Relaxed structures: Au5Ag

One point defect at a time was put into Au5Ag: Ag vacancy; Au vacancy (site 2 of 5); B interstitial. The perfect cell has 36 atoms. Its lattice was held, and the atoms relaxed.

Au5Ag (Amm2), relaxed in r2SCAN:
{"group": "Amm2", "cell": {"a": 4.81, "b": 2.914, "c": 15.012}, "sites": [["Ag", "2b", 0.5, 0, 0.9992], ["Au", "2a", 0, 0, 0.2199], ["Au", "2a", 0, 0, 0.5537], ["Au", "2a", 0, 0, 0.8875], ["Au", "2b", 0.5, 0, 0.3335], ["Au", "2b", 0.5, 0, 0.6651]]}

A neutral Ag vacancy in Au5Ag (Amm2), 36-atom cell, relaxed in r2SCAN:
{"group": "Imm2", "cell": {"a": 8.741, "b": 9.619, "c": 15.012}, "sites": [["Ag", "2b", 0, 0.5, 0.666], ["Ag", "4c", 0.1667, 0, 0.1663], ["Ag", "4c", 0.1728, 0.5, 0.1658], ["Au", "2a", 0, 0, 0.3321], ["Au", "2a", 0, 0, 0.9999], ["Au", "2b", 0, 0.5, 0.0016], ["Au", "2b", 0, 0.5, 0.331], ["Au", "4c", 0.1633, 0, 0.5024], ["Au", "4c", 0.1635, 0, 0.8291], ["Au", "4c", 0.1661, 0.5, 0.8327], ["Au", "4c", 0.1665, 0.5, 0.5002], ["Au", "4d", 0, 0.2462, 0.5553], ["Au", "4d", 0, 0.2494, 0.8863], ["Au", "4d", 0, 0.2513, 0.2199], ["Au", "8e", 0.1644, 0.2468, 0.7198], ["Au", "8e", 0.1667, 0.2505, 0.3863], ["Au", "8e", 0.1678, 0.2505, 0.0543]]}

A neutral Ag vacancy in Au5Ag (Amm2), 36-atom cell, relaxed in PBEsol:
{"group": "Imm2", "cell": {"a": 8.574, "b": 9.533, "c": 14.938}, "sites": [["Ag", "2a", 0, 0, 0.3319], ["Ag", "4c", 0.1667, 0.5, 0.8321], ["Ag", "4c", 0.1731, 0, 0.8317], ["Au", "2a", 0, 0, 0.6674], ["Au", "2a", 0, 0, 0.9967], ["Au", "2b", 0, 0.5, 0.6655], ["Au", "2b", 0, 0.5, 0.9981], ["Au", "4c", 0.1639, 0.5, 0.1679], ["Au", "4c", 0.164, 0.5, 0.4951], ["Au", "4c", 0.1661, 0, 0.4983], ["Au", "4c", 0.1664, 0, 0.166], ["Au", "4d", 0, 0.2487, 0.8873], ["Au", "4d", 0, 0.2505, 0.5538], ["Au", "4d", 0, 0.2539, 0.2227], ["Au", "8e", 0.1649, 0.2529, 0.3872], ["Au", "8e", 0.1666, 0.2495, 0.054], ["Au", "8e", 0.1675, 0.2495, 0.7216]]}

A neutral Au vacancy (site 2 of 5) in Au5Ag (Amm2), 36-atom cell, relaxed in r2SCAN:
{"group": "Imm2", "cell": {"a": 8.741, "b": 9.619, "c": 15.012}, "sites": [["Ag", "2a", 0, 0, 0.9977], ["Ag", "2b", 0, 0.5, 0.9997], ["Ag", "4c", 0.1643, 0.5, 0.496], ["Ag", "4c", 0.1667, 0, 0.4994], ["Au", "2a", 0, 0, 0.3332], ["Au", "2a", 0, 0, 0.6657], ["Au", "2b", 0, 0.5, 0.6639], ["Au", "4c", 0.1629, 0.5, 0.1682], ["Au", "4c", 0.1658, 0.5, 0.8328], ["Au", "4c", 0.1665, 0, 0.1647], ["Au", "4c", 0.1743, 0, 0.8333], ["Au", "4d", 0, 0.2487, 0.8875], ["Au", "4d", 0, 0.2511, 0.5534], ["Au", "4d", 0, 0.254, 0.2219], ["Au", "8e", 0.1645, 0.2533, 0.3872], ["Au", "8e", 0.1665, 0.2495, 0.0539], ["Au", "8e", 0.1677, 0.2487, 0.7205]]}

A neutral Au vacancy (site 2 of 5) in Au5Ag (Amm2), 36-atom cell, relaxed in PBEsol:
{"group": "Imm2", "cell": {"a": 8.574, "b": 9.533, "c": 14.938}, "sites": [["Ag", "2a", 0, 0, 0.9971], ["Ag", "2b", 0, 0.5, 0.9992], ["Ag", "4c", 0.1647, 0.5, 0.4956], ["Ag", "4c", 0.1665, 0, 0.4988], ["Au", "2a", 0, 0, 0.3327], ["Au", "2a", 0, 0, 0.6653], ["Au", "2b", 0, 0.5, 0.6634], ["Au", "4c", 0.1636, 0.5, 0.1673], ["Au", "4c", 0.1661, 0.5, 0.8323], ["Au", "4c", 0.1664, 0, 0.1641], ["Au", "4c", 0.1741, 0, 0.8326], ["Au", "4d", 0, 0.2486, 0.8879], ["Au", "4d", 0, 0.2508, 0.554], ["Au", "4d", 0, 0.2538, 0.2224], ["Au", "8e", 0.1649, 0.2533, 0.3877], ["Au", "8e", 0.1666, 0.2496, 0.0544], ["Au", "8e", 0.1676, 0.249, 0.7212]]}

A neutral B interstitial in Au5Ag (Amm2), 36-atom cell, relaxed in r2SCAN:
37
Lattice="0 8.7409 0 -9.619 0 0 -4.8095 4.3705 7.506" pbc="T T T"
Ag -4.835 2.914 0.004
Ag -9.616 5.835 0.009
Ag -9.616 8.733 0.009
Au -2.419 1.442 0.847
Au -7.231 1.467 0.776
Au -7.231 4.36 0.776
Au -2.419 4.385 0.847
Au -7.204 7.284 0.791
Au -2.397 7.284 0.788
Au -4.732 7.284 2.389
Au -9.634 1.473 2.469
Au -4.818 1.468 2.469
Au -9.634 4.354 2.469
Au -4.818 4.359 2.469
Au -9.63 7.284 2.478
Au -7.22 2.914 3.294
Au -2.416 2.914 3.321
Au -7.276 5.763 3.256
Au -2.38 5.827 3.312
Au -2.38 8.741 3.312
Au -7.276 8.805 3.256
B -6.015 7.284 4.165
Au -9.609 2.914 4.993
Au -9.621 5.826 4.998
Au -4.736 5.759 5.036
Au -9.621 8.743 4.998
Au -4.736 8.809 5.036
Au -4.812 11.655 5.015
Au -12.006 4.355 5.825
Au -7.213 4.364 5.827
Au -11.999 7.284 5.811
Au -12.006 10.213 5.825
Au -7.213 10.205 5.827
Au -7.28 7.284 5.94
Ag -9.614 4.383 7.463
Ag -4.826 7.284 7.49
Ag -9.614 10.185 7.463

A neutral B interstitial in Au5Ag (Amm2), 36-atom cell, relaxed in PBEsol:
37
Lattice="0 8.5738 0 -9.5325 0 0 -4.7663 4.2869 7.469" pbc="T T T"
Ag -4.789 2.858 0.001
Ag -9.527 5.724 0.003
Ag -9.527 8.565 0.003
Au -7.164 1.439 0.779
Au -2.4 1.417 0.847
Au -7.164 4.277 0.779
Au -2.4 4.299 0.847
Au -7.139 7.145 0.798
Au -2.372 7.145 0.786
Au -9.555 1.445 2.447
Au -9.555 4.271 2.447
Au -4.697 7.145 2.371
Au -4.78 1.433 2.455
Au -4.78 4.283 2.455
Au -9.55 7.145 2.458
Au -7.219 5.653 3.246
Au -7.219 8.637 3.246
Au -7.154 2.858 3.285
Au -2.401 2.858 3.315
Au -2.367 5.716 3.305
Au -2.367 8.574 3.305
B -5.96 7.145 4.141
Au -9.512 2.858 4.956
Au -4.691 5.649 5.011
Au -9.535 5.715 4.964
Au -9.535 8.574 4.964
Au -4.691 8.64 5.011
Au -4.763 11.432 4.982
Au -11.89 4.271 5.805
Au -7.141 4.285 5.8
Au -11.89 7.145 5.79
Au -11.89 10.019 5.805
Au -7.141 10.004 5.8
Au -7.211 7.145 5.908
Ag -9.522 4.299 7.419
Ag -4.783 7.145 7.449
Ag -9.522 9.991 7.419
